HgMgZn4S4Se2 (Cm)

This crystal was derived from HgZn5S4Se2 (Cm; itself made from ZnS by substitution) by replacing 20% of the Zn by Mg in an ordered pattern.

Our DFT code relaxed the cell in r2SCAN, with our DFT code's soft PAW datasets, plane waves to 500 eV, Gaussian smearing of 0.02 eV. A copy was also relaxed with PBE (our DFT code) and the machine-learned potential PET-OMAD-S.

Computing times, on virtual CPUs of a shared Intel Xeon (Granite Rapids) server
Method | k-points | One run
r2SCAN (our DFT code) | 7×4×7 | 2.5 min on 4 CPUs
r2SCAN (VASP) | 7×4×7 | not given
PBE (our DFT code) | 7×4×7 | 3.6 min on 2 CPUs
r2SCAN+D4 (our DFT code) | 7×4×7 | 5.9 min on 1 CPU
PET-OMAD-S | n/a | under 1 s on 1 CPU
One run is the wall time to compute the 12-atom cell from scratch, at fixed geometry with those k-points, plus any analysis of its bands, orbitals and charges, which differs between methods.

Spin-orbit coupling is left out of the properties listed below, though the crystal holds Hg. The formation energy's elemental references include the S8 molecule.

data_HgMgZn4S4Se2
_symmetry_space_group_name_H-M 'Cm'
_symmetry_Int_Tables_number 8
_cell_length_a 20.617
_cell_length_b 3.943
_cell_length_c 6.525
_cell_angle_alpha 90
_cell_angle_beta 90.23
_cell_angle_gamma 90
loop_
_atom_site_label
_atom_site_fract_x
_atom_site_fract_y
_atom_site_fract_z
S1 0.4441 0 0.3854
S2 0.8851 0 0.864
S3 0.231 0 0.862
S4 0.1112 0 0.4026
Mg1 0.4365 0 0.0089
Zn1 0.8909 0 0.5042
Zn2 0.7793 0 0.9835
Zn3 0.2211 0 0.5032
Zn4 0.5544 0 0.4923
Se1 0.778 0 0.3643
Se2 0.5497 0 0.8636
Hg1 0.1188 0 0.0159

Property | Method and value
Band gap (eV) | r2SCAN gives 1.54, PBE gives 0.97
Formation energy (eV/atom) | r2SCAN gives −0.913, PBE gives −0.756, PET-OMAD-S gives −0.754
Volume per atom (Å³) | r2SCAN gives 22.10, PBE gives 22.78, PET-OMAD-S gives 21.71
Bulk modulus (GPa) | PET-OMAD-S gives 64

In r2SCAN the gap is direct; the valence edge is mainly Se p.

At 0 K, PET-OMAD-S finds no imaginary vibration in a supercell of 48 atoms. Its r2SCAN energy of mixing from HgZn5S4Se2 and HgMg5S4Se2 in the Cm structure is +6 meV/atom.